Orthorhombic GaY2BN4 from first principles

GaY2BN4 was modelled from GaAl2BN4 (Pmm2; itself made from BN by substitution) by replacing Al by Y.

How was it computed?
Structure relaxed by rev-vdW-DF2 in the program VASP. Also run on that structure: the hybrid HSE06@PBE (GPAW).

Computing times, on virtual CPUs of a shared server
Method | k-points | One run
rev-vdW-DF2 (VASP) | 13×6×7 | not given
HSE06@PBE (GPAW) | 7×3×4 | 3.7 min on 4 CPUs
One run is the wall time to compute the 8-atom cell from scratch, at fixed geometry with those k-points, plus any analysis of its bands, orbitals and charges, which differs between methods.

An atom moved by 2.0 Å as the cell relaxed, so its bonds may not be those that it was built with. The cell's proportions changed by 68% as it relaxed. A machine-learned potential finds that this structure, once disturbed, distorts and gains at least 506 meV per atom.

Where are the atoms?
The crystal is orthorhombic (Pmm2). Its primitive cell in extended XYZ format, in Å:
8
Lattice="3.3147 0 0 0 4.9189 0 0 0 6.4189" pbc="T T T"
B 0 0 2.268
N 1.657 0 1.359
N 0 2.459 2.426
N 0 0 3.75
N 1.657 2.459 5.274
Y 1.657 2.459 1.195
Y 1.657 0 5.177
Ga 0 2.459 4.225

Y has 5 N at 2.06 to 2.60 Å; Ga has 3 N at 1.80 to 1.96 Å; B has 3 N at 1.48 to 1.89 Å.

What does the calculation predict?
Property | rev-vdW-DF2 | HSE06@PBE
Band gap (eV) | 0.37 | 1.27
Formation energy (eV/atom) | −0.722 | n/a
Volume per atom (Å³) | 13.08 | n/a
Harmonic-mean electron mass (m_e) | 0.186 | n/a
Harmonic-mean hole mass (m_e) | 0.27 | n/a

In rev-vdW-DF2 the gap is direct; the valence edge is mainly N p.